Relaxed structures: InAl2NP2

Films of InAl2NP2 with (100) faces were cut to different thicknesses. Each has the bulk's composition, and bare surfaces. Indices refer to the conventional cell of the ordered crystal (I-4m2). The in-plane lattice was held at the bulk's, and all atoms relaxed.

InAl2NP2 (I-4m2), relaxed in HSE06:
{"group": "I-4m2", "cell": {"a": 3.736, "c": 15.247}, "sites": [["Al", "4e", 0, 0, 0.1973], ["In", "2b", 0, 0, 0.5], ["N", "2c", 0, 0.5, 0.25], ["P", "4f", 0, 0.5, 0.6067]]}

InAl2NP2 (I-4m2), relaxed in r2SCAN+SOC:
{"group": "I-4m2", "cell": {"a": 3.733, "c": 15.342}, "sites": [["Al", "4e", 0, 0, 0.1965], ["In", "2b", 0, 0, 0.5], ["N", "2c", 0, 0.5, 0.25], ["P", "4f", 0, 0.5, 0.6064]]}

The (100) surface of InAl2NP2 (I-4m2), 3.7 Å film, relaxed in HSE06:
12
Lattice="3.736 0 0 0 15.2448 0 0 0 14.8725" pbc="T T F"
P 0 14.636 5.365
P 0 8.607 5.795
N 1.868 11.712 5.843
Al 0 12.373 5.759
Al 1.868 9.917 5.948
In 1.868 15.168 6.845
In 0 7.546 8.027
Al 0 2.295 8.924
N 0 4.09 9.029
P 1.868 0.984 9.077
Al 1.868 4.75 9.114
P 1.868 7.014 9.507

The (100) surface of InAl2NP2 (I-4m2), 3.7 Å film, relaxed in PBEsol:
12
Lattice="3.746 0 0 0 15.0827 0 0 0 14.8725" pbc="T T F"
P 0 14.514 5.474
P 0 8.49 5.656
Al 1.873 9.791 5.932
Al 0 12.246 5.883
N 1.873 11.599 5.96
In 1.873 15.001 6.97
In 0 7.46 7.903
Al 0 2.25 8.94
N 0 4.058 8.913
Al 1.873 4.705 8.989
P 1.873 0.949 9.216
P 1.873 6.973 9.399

The (100) surface of InAl2NP2 (I-4m2), 3.7 Å film, relaxed in r2SCAN:
12
Lattice="3.7336 0 0 0 15.3418 0 0 0 14.8725" pbc="T T F"
P 0 14.71 5.376
P 0 8.683 5.803
Al 0 12.45 5.782
N 1.867 11.788 5.866
Al 1.867 9.988 5.968
In 1.867 15.255 6.855
In 0 7.584 8.018
Al 0 2.318 8.905
N 0 4.117 9.006
P 1.867 1.012 9.069
Al 1.867 4.779 9.091
P 1.867 7.039 9.496

The (100) surface of InAl2NP2 (I-4m2), 3.7 Å film, relaxed in r2SCAN+SOC:
12
Lattice="3.7332 0 0 0 15.3401 0 0 0 14.8725" pbc="T T F"
P 0 14.707 5.373
P 0 8.681 5.809
Al 0 12.449 5.787
N 1.867 11.787 5.874
Al 1.867 9.987 5.975
In 1.867 15.254 6.85
In 0 7.584 8.023
Al 0 2.317 8.897
N 0 4.117 8.998
P 1.867 1.011 9.063
Al 1.867 4.779 9.085
P 1.867 7.037 9.5

The (100) surface of InAl2NP2 (I-4m2), 5.6 Å film, relaxed in HSE06:
18
Lattice="3.736 0 0 0 15.2448 0 0 0 16.745" pbc="T T F"
P 0 9.327 6.154
P 0 13.451 6.181
In 1.868 14.929 6.691
N 0 4.01 6.771
Al 1.868 4.564 6.793
Al 1.868 10.423 6.882
P 1.868 1.58 8.372
Al 0 3.021 8.372
P 1.868 6.312 8.372
In 0 7.963 8.372
N 1.868 11.555 8.372
Al 0 12.419 8.372
Al 1.868 10.423 9.863
N 0 4.01 9.974
Al 1.868 4.564 9.952
In 1.868 14.929 10.054
P 0 9.327 10.591
P 0 13.451 10.564

The (100) surface of InAl2NP2 (I-4m2), 5.6 Å film, relaxed in PBEsol:
18
Lattice="3.746 0 0 0 15.0827 0 0 0 16.745" pbc="T T F"
P 0 9.218 6.131
P 0 13.277 6.164
In 1.873 14.749 6.705
N 0 3.984 6.753
Al 1.873 4.503 6.782
Al 1.873 10.323 6.868
P 1.873 1.579 8.372
Al 0 3.012 8.372
P 1.873 6.251 8.372
In 0 7.917 8.372
N 1.873 11.443 8.372
Al 0 12.288 8.372
Al 1.873 10.323 9.877
N 0 3.984 9.992
Al 1.873 4.503 9.963
In 1.873 14.749 10.04
P 0 9.218 10.614
P 0 13.277 10.581

The (100) surface of InAl2NP2 (I-4m2), 5.6 Å film, relaxed in r2SCAN:
18
Lattice="3.7336 0 0 0 15.3418 0 0 0 16.745" pbc="T T F"
P 0 9.385 6.154
P 0 13.539 6.187
In 1.867 15.025 6.696
N 0 4.041 6.779
Al 1.867 4.601 6.796
Al 1.867 10.48 6.881
P 1.867 1.593 8.372
Al 0 3.034 8.372
P 1.867 6.355 8.372
In 0 8.015 8.372
N 1.867 11.618 8.372
Al 0 12.496 8.372
Al 1.867 4.601 9.949
Al 1.867 10.48 9.864
N 0 4.041 9.966
In 1.867 15.025 10.049
P 0 9.385 10.591
P 0 13.539 10.558

The (100) surface of InAl2NP2 (I-4m2), 5.6 Å film, relaxed in r2SCAN+SOC:
18
Lattice="3.7332 0 0 0 15.3401 0 0 0 16.745" pbc="T T F"
P 0 9.383 6.154
P 0 13.539 6.188
In 1.867 15.023 6.697
N 0 4.041 6.779
Al 1.867 4.601 6.796
Al 1.867 10.478 6.881
P 1.867 1.593 8.372
Al 0 3.033 8.372
P 1.867 6.355 8.372
In 0 8.015 8.372
N 1.867 11.615 8.372
Al 0 12.494 8.372
Al 1.867 4.601 9.949
Al 1.867 10.478 9.864
N 0 4.041 9.966
In 1.867 15.023 10.048
P 0 9.383 10.591
P 0 13.539 10.557

The (100) surface of InAl2NP2 (I-4m2), 7.5 Å film, relaxed in HSE06:
24
Lattice="3.736 0 0 0 15.2448 0 0 0 18.6174" pbc="T T F"
P 0 9.573 6.144
P 0 13.376 6.315
N 0 3.888 6.73
Al 1.868 4.357 6.723
In 1.868 14.838 6.907
Al 1.868 10.524 7.101
In 0 7.818 7.953
P 1.868 6.201 8.152
Al 0 2.945 8.342
P 1.868 1.546 8.415
Al 0 12.457 8.506
N 1.868 11.567 8.638
N 0 3.944 9.979
Al 1.868 4.835 10.111
P 0 9.168 10.202
Al 1.868 10.568 10.275
P 0 13.823 10.465
In 1.868 0.196 10.664
Al 0 2.902 11.517
In 0 7.216 11.711
N 1.868 11.511 11.887
Al 0 11.98 11.894
P 1.868 5.754 12.302
P 1.868 1.951 12.473

The (100) surface of InAl2NP2 (I-4m2), 7.5 Å film, relaxed in PBEsol:
24
Lattice="3.746 0 0 0 15.0827 0 0 0 18.6174" pbc="T T F"
P 0 9.501 6.118
P 0 13.195 6.317
N 0 3.832 6.701
Al 1.873 4.278 6.697
In 1.873 14.658 6.922
Al 1.873 10.456 7.085
In 0 7.75 7.924
P 1.873 6.139 8.115
Al 0 2.912 8.335
P 1.873 1.523 8.433
Al 0 12.329 8.537
N 1.873 11.465 8.657
N 0 3.924 9.961
Al 1.873 4.787 10.08
P 0 9.064 10.184
Al 1.873 10.453 10.283
P 0 13.68 10.502
In 1.873 0.208 10.693
Al 0 2.915 11.532
In 0 7.117 11.696
N 1.873 11.373 11.916
Al 0 11.82 11.92
P 1.873 5.653 12.301
P 1.873 1.96 12.499

The (100) surface of InAl2NP2 (I-4m2), 7.5 Å film, relaxed in r2SCAN:
24
Lattice="3.7336 0 0 0 15.3418 0 0 0 18.6174" pbc="T T F"
P 0 9.625 6.156
P 0 13.461 6.322
N 0 3.926 6.737
Al 1.867 4.403 6.724
In 1.867 14.932 6.905
Al 1.867 10.577 7.108
In 0 7.871 7.969
P 1.867 6.245 8.156
Al 0 2.957 8.335
P 1.867 1.556 8.399
Al 0 12.537 8.509
N 1.867 11.631 8.643
N 0 3.96 9.975
Al 1.867 4.866 10.109
P 0 9.227 10.219
Al 1.867 10.628 10.283
P 0 13.916 10.462
In 1.867 0.2 10.648
Al 0 2.907 11.51
In 0 7.261 11.713
N 1.867 11.597 11.881
Al 0 12.074 11.893
P 1.867 5.79 12.295
P 1.867 1.954 12.462

The (100) surface of InAl2NP2 (I-4m2), 7.5 Å film, relaxed in r2SCAN+SOC:
24
Lattice="3.7332 0 0 0 15.3401 0 0 0 18.6174" pbc="T T F"
P 0 9.622 6.157
P 0 13.46 6.322
N 0 3.928 6.737
Al 1.867 4.405 6.724
In 1.867 14.93 6.904
Al 1.867 10.575 7.109
In 0 7.87 7.972
P 1.867 6.245 8.158
Al 0 2.957 8.334
P 1.867 1.556 8.397
Al 0 12.535 8.508
N 1.867 11.629 8.643
N 0 3.959 9.975
Al 1.867 4.865 10.109
P 0 9.226 10.22
Al 1.867 10.627 10.284
P 0 13.915 10.46
In 1.867 0.2 10.646
Al 0 2.905 11.509
In 0 7.26 11.713
N 1.867 11.598 11.88
Al 0 12.075 11.893
P 1.867 5.79 12.296
P 1.867 1.952 12.46

The (100) surface of InAl2NP2 (I-4m2), 9.4 Å film, relaxed in HSE06:
30
Lattice="3.736 0 0 0 15.2448 0 0 0 20.4899" pbc="T T F"
P 0 9.41 6.153
P 0 13.407 6.171
In 1.868 14.857 6.765
N 0 3.935 6.904
Al 1.868 4.377 6.868
Al 1.868 10.352 7.091
In 0 7.814 8.148
P 1.868 1.599 8.281
P 1.868 6.199 8.289
Al 0 12.357 8.314
Al 0 2.996 8.534
N 1.868 11.531 8.525
In 1.868 0.053 10.245
N 0 3.894 10.245
Al 1.868 4.883 10.245
P 0 9.253 10.245
Al 1.868 10.664 10.245
P 0 13.693 10.245
Al 0 2.996 11.956
N 1.868 11.531 11.965
P 1.868 1.599 12.209
P 1.868 6.199 12.201
Al 0 12.357 12.175
In 0 7.814 12.342
Al 1.868 10.352 13.399
N 0 3.935 13.586
Al 1.868 4.377 13.622
In 1.868 14.857 13.725
P 0 9.41 14.337
P 0 13.407 14.319

The (100) surface of InAl2NP2 (I-4m2), 9.4 Å film, relaxed in PBEsol:
30
Lattice="3.746 0 0 0 15.0827 0 0 0 20.4899" pbc="T T F"
P 0 9.302 6.125
P 0 13.244 6.154
Al 1.873 4.305 6.844
In 1.873 14.682 6.781
N 0 3.901 6.877
Al 1.873 10.236 7.078
In 0 7.738 8.143
P 1.873 1.601 8.274
P 1.873 6.131 8.275
Al 0 12.216 8.308
Al 0 2.987 8.533
N 1.873 11.415 8.521
In 1.873 0.06 10.245
N 0 3.879 10.245
Al 1.873 4.837 10.245
P 0 9.155 10.245
Al 1.873 10.559 10.245
P 0 13.546 10.245
Al 0 2.987 11.957
N 1.873 11.415 11.968
P 1.873 1.601 12.216
P 1.873 6.131 12.215
Al 0 12.216 12.182
In 0 7.738 12.347
Al 1.873 10.236 13.412
N 0 3.901 13.613
Al 1.873 4.305 13.646
In 1.873 14.682 13.709
P 0 13.244 14.336
P 0 9.302 14.365

The (100) surface of InAl2NP2 (I-4m2), 9.4 Å film, relaxed in r2SCAN:
30
Lattice="3.7336 0 0 0 15.3418 0 0 0 20.4899" pbc="T T F"
P 0 9.47 6.154
P 0 13.495 6.178
In 1.867 14.952 6.771
N 0 3.967 6.921
Al 1.867 4.416 6.879
Al 1.867 10.415 7.088
In 0 7.87 8.149
P 1.867 1.605 8.284
P 1.867 6.246 8.292
Al 0 12.437 8.315
Al 0 3.002 8.537
N 1.867 11.597 8.525
In 1.867 0.046 10.245
N 0 3.915 10.245
Al 1.867 4.922 10.245
P 0 9.312 10.245
Al 1.867 10.722 10.245
P 0 13.775 10.245
Al 0 3.002 11.953
N 1.867 11.597 11.965
P 1.867 1.605 12.206
P 1.867 6.246 12.198
Al 0 12.437 12.175
In 0 7.87 12.341
Al 1.867 10.415 13.402
N 0 3.967 13.569
Al 1.867 4.416 13.611
In 1.867 14.952 13.719
P 0 9.47 14.335
P 0 13.495 14.312

The (100) surface of InAl2NP2 (I-4m2), 9.4 Å film, relaxed in r2SCAN+SOC:
30
Lattice="3.7332 0 0 0 15.3401 0 0 0 20.4899" pbc="T T F"
P 0 9.468 6.154
P 0 13.495 6.178
In 1.867 14.951 6.772
N 0 3.966 6.922
Al 1.867 4.418 6.879
Al 1.867 10.412 7.088
In 0 7.869 8.148
P 1.867 1.604 8.285
P 1.867 6.247 8.292
Al 0 12.435 8.315
Al 0 3.001 8.537
N 1.867 11.595 8.525
In 1.867 0.045 10.245
N 0 3.916 10.245
Al 1.867 4.922 10.245
P 0 9.31 10.245
Al 1.867 10.72 10.245
P 0 13.773 10.245
Al 0 3.001 11.953
N 1.867 11.595 11.965
P 1.867 1.604 12.205
P 1.867 6.247 12.198
Al 0 12.435 12.175
In 0 7.869 12.342
Al 1.867 10.412 13.402
N 0 3.966 13.568
Al 1.867 4.418 13.611
In 1.867 14.951 13.718
P 0 9.468 14.336
P 0 13.495 14.312
